Relaxed structures: Y2Mn2FeCoGe4

In Y2Mn2FeCoGe4, every Fe atom was replaced by Ni, Cu or Ru. Each began in the structure of Y2Mn2FeCoGe4, and the atoms and the lattice relaxed within its symmetry.

Y2Mn2FeCoGe4 (C222), spin-polarized, relaxed in r2SCAN+rVV10:
{"group": "C222", "cell": {"a": 5.593, "b": 10.83, "c": 5.587}, "sites": [["Co", "2d", 0, 0, 0.5], ["Fe", "2b", 0, 0.5, 0], ["Ge", "8l", 0.2483, 0.1355, 0.2521], ["Mn", "2a", 0, 0, 0], ["Mn", "2c", 0, 0.5, 0.5], ["Y", "4k", 0.25, 0.25, 0.7511]]}

Y2Mn2FeCoGe4 (C222), spin-polarized, relaxed in HISS:
{"group": "C222", "cell": {"a": 5.691, "b": 11.086, "c": 5.695}, "sites": [["Co", "2d", 0, 0, 0.5], ["Fe", "2b", 0, 0.5, 0], ["Ge", "8l", 0.2493, 0.3598, 0.251], ["Mn", "2a", 0, 0, 0], ["Mn", "2c", 0, 0.5, 0.5], ["Y", "4k", 0.25, 0.25, 0.7505]]}

Y2Mn2CoNiGe4 (C222), spin-polarized, relaxed in PBEsol:
{"group": "C222", "cell": {"a": 5.572, "b": 10.273, "c": 5.566}, "sites": [["Co", "2d", 0, 0, 0.5], ["Ge", "8l", 0.2495, 0.1275, 0.2517], ["Mn", "2a", 0, 0, 0], ["Mn", "2c", 0, 0.5, 0.5], ["Ni", "2b", 0, 0.5, 0], ["Y", "4k", 0.25, 0.25, 0.7499]]}

Y2Mn2CoNiGe4 (C222), spin-polarized, relaxed in r2SCAN+rVV10:
{"group": "C222", "cell": {"a": 5.636, "b": 10.484, "c": 5.632}, "sites": [["Co", "2d", 0, 0, 0.5], ["Ge", "8l", 0.2486, 0.1315, 0.2504], ["Mn", "2a", 0, 0, 0], ["Mn", "2c", 0, 0.5, 0.5], ["Ni", "2b", 0, 0.5, 0], ["Y", "4k", 0.25, 0.25, 0.7502]]}

Y2Mn2CoNiGe4 (C222), spin-polarized, relaxed in HISS (doubtful):
{"group": "C222", "cell": {"a": 5.693, "b": 10.835, "c": 5.693}, "sites": [["Co", "2d", 0, 0, 0.5], ["Ge", "8l", 0.2472, 0.3628, 0.2464], ["Mn", "2a", 0, 0, 0], ["Mn", "2c", 0, 0.5, 0.5], ["Ni", "2b", 0, 0.5, 0], ["Y", "4k", 0.25, 0.25, 0.7523]]}

Y2Mn2CoCuGe4 (C222), spin-polarized, relaxed in PBEsol:
{"group": "C222", "cell": {"a": 5.584, "b": 10.401, "c": 5.585}, "sites": [["Co", "2d", 0, 0, 0.5], ["Cu", "2b", 0, 0.5, 0], ["Ge", "8l", 0.246, 0.1301, 0.2557], ["Mn", "2a", 0, 0, 0], ["Mn", "2c", 0, 0.5, 0.5], ["Y", "4k", 0.25, 0.25, 0.7504]]}

Y2Mn2CoCuGe4 (C222), spin-polarized, relaxed in r2SCAN+rVV10:
{"group": "C222", "cell": {"a": 5.661, "b": 10.534, "c": 5.664}, "sites": [["Co", "2b", 0, 0.5, 0], ["Cu", "2d", 0, 0, 0.5], ["Ge", "8l", 0.2454, 0.3676, 0.2457], ["Mn", "2a", 0, 0, 0], ["Mn", "2c", 0, 0.5, 0.5], ["Y", "4k", 0.25, 0.25, 0.7491]]}

Y2Mn2CoCuGe4 (C222), spin-polarized, relaxed in HSE06:
{"group": "C222", "cell": {"a": 5.729, "b": 10.853, "c": 5.721}, "sites": [["Co", "2d", 0, 0, 0.5], ["Cu", "2b", 0, 0.5, 0], ["Ge", "8l", 0.2483, 0.1365, 0.2498], ["Mn", "2a", 0, 0, 0], ["Mn", "2c", 0, 0.5, 0.5], ["Y", "4k", 0.25, 0.25, 0.75]]}

Y2Mn2CoCuGe4 (C222), spin-polarized, relaxed in HISS:
{"group": "C222", "cell": {"a": 5.741, "b": 10.844, "c": 5.742}, "sites": [["Co", "2d", 0, 0, 0.5], ["Cu", "2b", 0, 0.5, 0], ["Ge", "8l", 0.249, 0.1375, 0.2479], ["Mn", "2a", 0, 0, 0], ["Mn", "2c", 0, 0.5, 0.5], ["Y", "4k", 0.25, 0.25, 0.7498]]}

Y2Mn2CoRuGe4 (C222), spin-polarized, relaxed in PBEsol:
{"group": "C222", "cell": {"a": 5.596, "b": 10.417, "c": 5.597}, "sites": [["Co", "2d", 0, 0, 0.5], ["Ge", "8l", 0.2438, 0.129, 0.2578], ["Mn", "2a", 0, 0, 0], ["Mn", "2c", 0, 0.5, 0.5], ["Ru", "2b", 0, 0.5, 0], ["Y", "4k", 0.25, 0.25, 0.7534]]}

Y2Mn2CoRuGe4 (C222), spin-polarized, relaxed in r2SCAN+rVV10:
{"group": "C222", "cell": {"a": 5.632, "b": 10.623, "c": 5.632}, "sites": [["Co", "2d", 0, 0, 0.5], ["Ge", "8l", 0.2453, 0.1317, 0.2554], ["Mn", "2a", 0, 0, 0], ["Mn", "2c", 0, 0.5, 0.5], ["Ru", "2b", 0, 0.5, 0], ["Y", "4k", 0.25, 0.25, 0.7538]]}

Y2Mn2CoRuGe4 (C222), spin-polarized, relaxed in HSE06:
{"group": "C222", "cell": {"a": 5.698, "b": 10.863, "c": 5.707}, "sites": [["Co", "2d", 0, 0, 0.5], ["Ge", "8l", 0.2494, 0.3647, 0.2492], ["Mn", "2a", 0, 0, 0], ["Mn", "2c", 0, 0.5, 0.5], ["Ru", "2b", 0, 0.5, 0], ["Y", "4k", 0.25, 0.25, 0.7559]]}
